Relaxed structures: GaAl6N3P4

One point defect at a time was put into GaAl6N3P4: P-on-N antisite (next to 3 Al and 1 Ga); Al vacancy (site 5 of 6). The perfect cell has 42 atoms. Its lattice was held, and the atoms relaxed.

GaAl6N3P4 (R3m), relaxed in r2SCAN+D3(BJ):
{"group": "R3m", "cell": {"a": 3.529, "c": 61.582}, "sites": [["Al", "3a", 0, 0, 0.134], ["Al", "3a", 0, 0, 0.2954], ["Al", "3a", 0, 0, 0.4284], ["Al", "3a", 0, 0, 0.575], ["Al", "3a", 0, 0, 0.708], ["Al", "3a", 0, 0, 0.8546], ["Ga", "3a", 0, 0, 0.0017], ["N", "3a", 0, 0, 0.1035], ["N", "3a", 0, 0, 0.6774], ["N", "3a", 0, 0, 0.9701], ["P", "3a", 0, 0, 0.2574], ["P", "3a", 0, 0, 0.3906], ["P", "3a", 0, 0, 0.5371], ["P", "3a", 0, 0, 0.8168]]}

A neutral P-on-N antisite (next to 3 Al and 1 Ga) in GaAl6N3P4 (R3m), 42-atom cell, relaxed in r2SCAN:
42
Lattice="0 6.1385 0 -5.3161 3.0693 0 1.772 1.0231 20.5944" pbc="T T T"
N -1.772 3.069 1.847
N 0 6.138 1.847
P -3.544 6.139 1.961
Al -1.493 1.184 2.428
Al -3.544 3.771 2.428
Al -0.279 4.253 2.428
P -3.544 4.059 4.757
P -0.028 4.109 4.757
P -1.743 7.178 4.757
Al 0.015 2.055 5.72
Al -1.787 5.124 5.719
Al -3.544 8.168 5.719
P 0.012 2.053 8.048
P -1.785 5.123 8.048
P -3.544 8.169 8.048
Al -1.772 3.07 8.99
Al -3.545 6.138 9.032
Al 0 6.138 8.99
P -1.772 3.071 11.32
P 0.001 6.138 11.32
P -3.545 6.138 11.351
Al -3.544 4.085 12.306
Al -0.006 4.096 12.306
Al -1.766 7.165 12.299
N -3.544 4.087 14.187
N -0.005 4.095 14.187
N -1.768 7.164 14.179
Al -0.005 2.043 14.694
Al -1.77 5.119 14.694
Al -3.541 8.184 14.694
P -0.019 2.035 17.015
P -1.773 5.138 17.015
P -3.524 8.173 17.015
Al -1.772 3.102 17.979
Al -3.572 6.122 17.98
Al 0.028 6.122 17.979
N -1.772 3.125 19.857
N -3.592 6.111 19.858
N 0.048 6.111 19.857
Ga -1.772 7.162 20.312
Ga -3.544 4.092 20.447
Ga 0 4.092 20.447

A neutral P-on-N antisite (next to 3 Al and 1 Ga) in GaAl6N3P4 (R3m), 42-atom cell, relaxed in PBEsol:
42
Lattice="0 6.1215 0 -5.3014 3.0607 0 1.7671 1.0202 20.6359" pbc="T T T"
N -1.767 3.061 1.842
N 0 6.121 1.842
P -3.534 6.122 1.978
Al -1.479 1.187 2.419
Al -3.534 3.749 2.419
Al -0.288 4.247 2.419
P -3.534 4.048 4.749
P -0.028 4.098 4.749
P -1.738 7.159 4.748
Al 0.016 2.05 5.728
Al -1.782 5.111 5.728
Al -3.534 8.144 5.728
P 0.015 2.049 8.055
P -1.784 5.111 8.055
P -3.534 8.143 8.055
Al -1.768 3.061 9.01
Al 0 6.121 9.01
Al -3.535 6.121 9.063
P -1.767 3.062 11.338
P 0.001 6.12 11.338
P -3.536 6.12 11.379
Al -3.535 4.071 12.343
Al -0.009 4.086 12.343
Al -1.759 7.147 12.336
N -3.534 4.075 14.229
N -0.005 4.084 14.229
N -1.762 7.145 14.22
Al -0.005 2.038 14.722
Al -1.766 5.104 14.722
Al -3.531 8.161 14.722
P -0.02 2.029 17.044
P -1.768 5.125 17.044
P -3.514 8.149 17.044
Al -1.767 3.093 18.027
Al -3.562 6.105 18.029
Al 0.028 6.105 18.027
N -1.767 3.115 19.909
N -3.581 6.094 19.91
N 0.047 6.094 19.909
Ga -1.767 7.142 20.359
Ga -3.534 4.081 20.482
Ga 0 4.081 20.482

A neutral P-on-N antisite (next to 3 Al and 1 Ga) in GaAl6N3P4 (R3m), 42-atom cell, relaxed in r2SCAN+D3(BJ):
42
Lattice="0 6.1121 0 -5.2932 3.0561 0 1.7644 1.0187 20.5272" pbc="T T T"
N -1.764 3.056 1.84
N 0 6.112 1.84
P -3.529 6.112 1.96
Al -1.485 1.18 2.419
Al -3.529 3.752 2.419
Al -0.28 4.236 2.419
P -3.529 4.042 4.738
P -0.028 4.091 4.738
P -1.736 7.147 4.738
Al 0.015 2.046 5.701
Al -1.779 5.102 5.701
Al -3.529 8.132 5.701
P 0.013 2.045 8.019
P -1.778 5.101 8.019
P -3.529 8.134 8.019
Al -1.765 3.057 8.961
Al -3.53 6.112 9.003
Al 0 6.112 8.961
P -1.764 3.058 11.281
P -3.53 6.111 11.313
P 0.001 6.111 11.281
Al -3.529 4.067 12.267
Al -0.007 4.079 12.267
Al -1.758 7.135 12.261
N -3.529 4.07 14.144
N -0.004 4.077 14.144
N -1.76 7.133 14.136
Al -0.005 2.035 14.645
Al -1.763 5.097 14.645
Al -3.525 8.149 14.645
P -0.019 2.026 16.957
P -1.765 5.116 16.957
P -3.509 8.138 16.957
Al -1.764 3.088 17.922
Al -3.557 6.096 17.923
Al 0.028 6.096 17.922
N -1.764 3.111 19.795
N -3.576 6.085 19.796
N 0.047 6.085 19.795
Ga -1.764 7.131 20.249
Ga -3.529 4.075 20.38
Ga 0 4.075 20.38

A neutral Al vacancy (site 5 of 6) in GaAl6N3P4 (R3m), 42-atom cell, spin-polarized, relaxed in r2SCAN:
41
Lattice="0 6.1385 0 -5.3161 3.0693 0 1.772 1.0231 20.5944" pbc="T T T"
N -1.759 3.077 1.874
N -3.545 6.122 1.874
N -0.015 6.146 1.874
Al -3.545 4.083 2.414
Al 0.007 4.096 2.414
Al -1.78 7.166 2.414
P -3.543 3.761 4.757
P 0.284 4.257 4.756
P -2.059 7.328 4.757
Al 0 2.045 5.608
Al -1.773 5.116 5.608
P -3.542 8.186 7.745
P 0 2.047 7.985
P -1.771 5.115 7.985
Al -1.867 3.014 8.937
Al 0.097 6.084 8.934
Al -3.543 6.25 8.934
P -1.769 3.071 11.298
P -3.544 6.136 11.296
P -0.002 6.14 11.296
Al -3.544 4.089 12.297
Al 0.004 4.095 12.297
Al -1.775 7.163 12.297
N -3.544 4.092 14.193
N 0.001 4.093 14.193
N -1.772 7.161 14.193
Al -0.001 2.047 14.709
Al -1.772 5.115 14.709
Al -3.543 8.185 14.711
P -0.002 2.047 17.057
P -1.772 5.113 17.057
P -3.542 8.186 17.058
Al -1.772 3.069 18.073
Al -3.544 6.138 18.062
Al 0 6.138 18.062
N -3.544 6.138 19.939
N 0 6.138 19.939
N -1.772 3.069 19.952
Ga 1.764 1.028 20.533
Ga 0.007 4.097 20.533
Ga -1.772 7.152 20.533

A neutral Al vacancy (site 5 of 6) in GaAl6N3P4 (R3m), 42-atom cell, spin-polarized, relaxed in PBEsol:
41
Lattice="0 6.1215 0 -5.3014 3.0607 0 1.7671 1.0202 20.6359" pbc="T T T"
N -1.751 3.07 1.9
N -3.534 6.103 1.9
N -0.016 6.131 1.9
Al -3.534 4.07 2.437
Al 0.009 4.086 2.437
Al -1.776 7.147 2.437
P -3.535 3.698 4.789
P 0.332 4.273 4.788
P -2.099 7.333 4.789
Al 0 2.04 5.593
Al -1.767 5.101 5.593
P -3.534 8.162 7.656
P 0 2.04 7.98
P -1.767 5.101 7.98
Al -1.884 2.993 8.927
Al 0.117 6.054 8.927
Al -3.534 6.256 8.927
P -1.766 3.062 11.295
P -3.534 6.12 11.295
P -0.001 6.122 11.295
Al -3.534 4.077 12.322
Al 0.004 4.083 12.323
Al -1.77 7.143 12.322
N -3.535 4.082 14.223
N -0.001 4.081 14.223
N -1.766 7.141 14.223
Al -0.001 2.041 14.732
Al -1.767 5.1 14.732
Al -3.534 8.162 14.732
P -0.003 2.042 17.087
P -1.767 5.098 17.087
P -3.531 8.164 17.087
Al -1.767 3.061 18.135
Al -3.534 6.121 18.121
Al 0 6.122 18.121
N -1.767 3.061 20.018
N -3.534 6.122 20.001
N 0 6.122 20.001
Ga 1.758 1.026 20.593
Ga 0.009 4.086 20.593
Ga -1.767 7.131 20.593

A neutral Al vacancy (site 5 of 6) in GaAl6N3P4 (R3m), 42-atom cell, spin-polarized, relaxed in r2SCAN+D3(BJ):
41
Lattice="0 6.1121 0 -5.2932 3.0561 0 1.7644 1.0187 20.5272" pbc="T T T"
N -1.749 3.065 1.875
N -3.529 6.095 1.875
N -0.015 6.121 1.875
Al -3.529 4.066 2.411
Al 0.008 4.079 2.411
Al -1.772 7.135 2.411
P -3.529 3.736 4.748
P 0.294 4.244 4.748
P -2.058 7.3 4.748
Al 0 2.037 5.592
Al -1.764 5.093 5.592
P -3.529 8.149 7.695
P 0 2.037 7.958
P -1.765 5.093 7.958
Al -1.866 2.997 8.902
Al 0.101 6.053 8.902
Al -3.529 6.229 8.902
P -1.762 3.057 11.254
P -3.529 6.109 11.255
P -0.002 6.113 11.255
Al -3.529 4.071 12.255
Al 0.003 4.077 12.254
Al -1.768 7.133 12.255
N -3.529 4.075 14.147
N 0 4.075 14.147
N -1.764 7.13 14.147
Al -0.001 2.038 14.658
Al -1.764 5.093 14.658
Al -3.528 8.15 14.659
P -0.002 2.039 16.998
P -1.764 5.091 16.998
P -3.526 8.151 16.998
Al -1.764 3.056 18.016
Al -3.529 6.112 18.004
Al 0 6.112 18.004
N -1.764 3.056 19.892
N -3.529 6.112 19.878
N 0 6.112 19.878
Ga 1.756 1.023 20.468
Ga 0.008 4.08 20.468
Ga -1.764 7.122 20.468
